Relaxed structures: Mo4S7Se

The amount of As in Mo4S7Se was varied, by putting it in place of one S atom (site 3 of 7) in cells of 36 and 12 atoms. In each cell the atoms and the lattice relaxed.

As substituting for S (site 3 of 7) in Mo4S7Se (P3m1), 4.76% As, relaxed in r2SCAN+D3(BJ) (VASP):
{"group": "P31m", "cell": {"a": 5.537, "c": 24.552}, "sites": [["As", "1a", 0, 0, 0.4418], ["Mo", "1a", 0, 0, 0.1253], ["Mo", "1a", 0, 0, 0.6279], ["Mo", "2b", "1/3", "2/3", 0.1254], ["Mo", "2b", "1/3", "2/3", 0.628], ["Mo", "3c", 0, 0.3333, 0.876], ["Mo", "3c", 0, 0.3359, 0.3722], ["S", "1a", 0, 0, 0.3109], ["S", "1a", 0, 0, 0.8131], ["S", "1a", 0, 0, 0.9389], ["S", "2b", "1/3", "2/3", 0.3093], ["S", "2b", "1/3", "2/3", 0.4348], ["S", "2b", "1/3", "2/3", 0.8131], ["S", "2b", "1/3", "2/3", 0.9389], ["S", "3c", 0, 0.3332, 0.1882], ["S", "3c", 0, 0.3333, 0.6903], ["S", "3c", 0, 0.3334, 0.0625], ["Se", "3c", 0, 0.333, 0.5585]]}

As substituting for S (site 3 of 7) in Mo4S7Se (P3m1), 4.76% As, relaxed in PBE+D3(BJ) (VASP):
{"group": "P31m", "cell": {"a": 5.497, "c": 24.048}, "sites": [["As", "1a", 0, 0, 0.4445], ["Mo", "1a", 0, 0, 0.1255], ["Mo", "1a", 0, 0, 0.6277], ["Mo", "2b", "1/3", "2/3", 0.1255], ["Mo", "2b", "1/3", "2/3", 0.6277], ["Mo", "3c", 0, 0.3333, 0.8759], ["Mo", "3c", 0, 0.3364, 0.3726], ["S", "1a", 0, 0, 0.3096], ["S", "1a", 0, 0, 0.8112], ["S", "1a", 0, 0, 0.9405], ["S", "2b", "1/3", "2/3", 0.3078], ["S", "2b", "1/3", "2/3", 0.4371], ["S", "2b", "1/3", "2/3", 0.8112], ["S", "2b", "1/3", "2/3", 0.9405], ["S", "3c", 0, 0.3332, 0.1901], ["S", "3c", 0, 0.3334, 0.0608], ["S", "3c", 0, 0.3334, 0.6918], ["Se", "3c", 0, 0.3325, 0.5559]]}

As substituting for S (site 3 of 7) in Mo4S7Se (P3m1), 14.3% As, spin-polarized, relaxed in r2SCAN+D3(BJ) (VASP):
12
Lattice="1.591 -2.7557 0 -3.182 0 0 0 0 -25.0308" pbc="T T T"
S -1.591 -0.919 -23.51
Mo 0 -1.837 -21.96
S -1.591 -0.919 -20.412
S 0 -1.837 -17.415
Mo -1.591 -0.919 -15.902
As 0 -1.837 -14.038
Se -1.591 -0.919 -10.893
Mo 0 -1.837 -9.179
S -1.591 -0.919 -7.646
S 0 -1.837 -4.626
Mo -1.591 -0.919 -3.077
S 0 -1.837 -1.528

As substituting for S (site 3 of 7) in Mo4S7Se (P3m1), 14.3% As, spin-polarized, relaxed in PBE+D3(BJ) (VASP):
12
Lattice="1.5795 -2.7357 0 -3.1589 0 0 0 0 -24.3571" pbc="T T T"
S -1.579 -0.912 -22.914
Mo 0 -1.824 -21.353
S -1.579 -0.912 -19.793
S 0 -1.824 -16.93
Mo -1.579 -0.912 -15.399
As 0 -1.824 -13.524
Se -1.579 -0.912 -10.737
Mo 0 -1.824 -9.001
S -1.579 -0.912 -7.455
S 0 -1.824 -4.572
Mo -1.579 -0.912 -3.011
S 0 -1.824 -1.451
